Tetragonal BaSrSe4Te2 from first principles

BaSrSe4Te2 was modelled from BaSe2S (P-421m) by replacing S by Te, then making a 1 + 1 superlattice of Ba and Sr (100) planes (on the ordered crystal's own axes).

VASP relaxed the cell in HSE06, with PBE PAW potentials (Se, Sr_sv, Te_GW, Ba_sv_GW), a 520 eV cutoff, Gaussian smearing of 0.02 eV, 25% exact exchange screened at 0.2 1/Å, and energies, forces and stresses corrected to twice the k-points along each axis by r2SCAN's change. That geometry also served for TASK (GPAW). A copy was also relaxed with r2SCAN (VASP) and the machine-learned potential MACE-MPA-0.

Computing times, on virtual CPUs of a shared Intel Xeon server
Method | k-points | One run
HSE06 (VASP) | 4×2×2 | not given
r2SCAN (VASP) | 7×4×4 | not given
GLLB-SC (GPAW) | 7×4×4 | 1.7 min on 2 CPUs
TASK (GPAW) | 7×4×4 | 4.1 min on 2 CPUs
HSEsol (VASP) | 4×2×2 | not given
MACE-MPA-0 | n/a | under 1 s on 1 CPU
One run is the wall time to compute the 8-atom cell from scratch, at fixed geometry with those k-points, plus any analysis of its bands, orbitals and charges, which differs between methods. Semilocal runs correct the energies, forces and stresses of HSE06 (VASP) for a coarse k-mesh, and a single run's time leaves them out.

Spin-orbit coupling is left out of the properties listed below, though the crystal holds Te. TASK is a meta-GGA for band gaps, whose exchange depends strongly on the kinetic energy density, with LDA correlation. The HSE06 k-mesh is coarse, which can put its gap about 0.05 eV off.

The crystal is tetragonal, P-4 (No. 81), with a = 7.475 Å, c = 4.127 Å. Its sites are Te 2g (1/2, 0, 0.132); Se 4h (0.297, 0.191, 0.495); Sr 1a (0, 0, 0); Ba 1c (1/2, 1/2, 0).

Band gap (eV): HSE06 gives 1.84, r2SCAN gives 1.33, TASK gives 1.62
Formation energy (eV/atom): HSE06 gives −1.133, r2SCAN gives −1.189, MACE-MPA-0 gives −0.997
Volume per atom (Å³): HSE06 gives 28.82, r2SCAN gives 29.14, MACE-MPA-0 gives 30.12
Bulk modulus (GPa): MACE-MPA-0 gives 29
Harmonic-mean electron mass (m_e): r2SCAN gives 0.763
Harmonic-mean hole mass (m_e): r2SCAN gives 0.83

In HSE06 the conduction edge is mainly Te p and Se p. PBEsol in the program VASP disagrees on the harmonic-mean hole mass, giving 0.31 m_e.

At 0 K, MACE-MPA-0 finds no imaginary vibration in a supercell of 16 atoms.